Crystal record: TaNb6VSe4 (I4mm)

TaNb6VSe4 was built from Ta2Se (P4/nmm) by replacing 75% of the Ta by Nb in an ordered pattern, then replacing 50% of the Ta by V in an ordered pattern.

How was it computed?
Our DFT code relaxed the cell in r2SCAN+D3(BJ), with our DFT code's soft PAW datasets, plane waves to 500 eV, Gaussian smearing of 0.1 eV. A copy was also relaxed with the hybrid HSE06+D3(BJ) (our DFT code).

Computing times, on virtual CPUs of a shared AMD EPYC server
Method | k-points | One run
r2SCAN+D3(BJ) (our DFT code) | 6×6×6 | 1.7 min on 1 CPU
r2SCAN+rVV10 (VASP) | 6×6×6 | not given
SCAN+rVV10 (VASP) | 6×6×6 | not given
HSE03+SOC (our DFT code) | 6×6×6 | 9.4 min on 16 CPUs
HSE06+D3(BJ) (our DFT code) | 6×6×6 | 87 s on 8 CPUs
One run is the wall time to compute the 12-atom cell from scratch, at fixed geometry with those k-points, plus any analysis of its bands, orbitals and charges, which differs between methods.

HSE06+D3(BJ) (our DFT code): In tests on layered crystals, this functional made a layer's own lattice about 1% too small, and put the layers about 3% too close. HSE06+D3(BJ) tends to make a metal's bands too wide and its moments too large, so a GGA is often nearer to measurement. The density of states is a broadened average over interpolated bands, and can be 20% or more from the value at the Fermi level itself.

Where are the atoms?
data_TaNb6VSe4
_symmetry_space_group_name_H-M 'I4mm'
_symmetry_Int_Tables_number 107
_cell_length_a 4.746
_cell_length_b 4.746
_cell_length_c 19.631
_cell_angle_alpha 90
_cell_angle_beta 90
_cell_angle_gamma 90
loop_
_atom_site_label
_atom_site_fract_x
_atom_site_fract_y
_atom_site_fract_z
Se1 0 0.5 0.0692
Se2 0 0 0.9277
Se3 0 0 0.4316
Nb1 0 0.5 0.2135
V1 0 0 0.7873
Ta1 0 0 0.2885
Nb2 0 0.5 0.3706
Nb3 0 0 0.129
Nb4 0 0 0.6291

What does the calculation predict?
Formation energy (eV/atom): r2SCAN+D3(BJ) gives −0.596, HSE06+D3(BJ) gives −0.637
Volume per atom (Å³): r2SCAN+D3(BJ) gives 18.43, HSE06+D3(BJ) gives 16.93
Density of states within 0.4 eV of E_F (states/eV per atom): r2SCAN+D3(BJ) gives 0.55, HSE06+D3(BJ) gives 0.41

It has no band gap in r2SCAN+D3(BJ), and the states at the Fermi level are mainly Nb d. It has none in HSE03+SOC or HSE06+D3(BJ) either.

What is known of its stability?
At 0 K, r2SCAN+D3(BJ) finds no imaginary vibration at the zone centre, though HSE06+D3(BJ) finds it unstable against strain. Its r2SCAN+D3(BJ) energy of mixing from TaNb3Se2 and Nb3VSe2 in the P4mm structure is +8 meV/atom.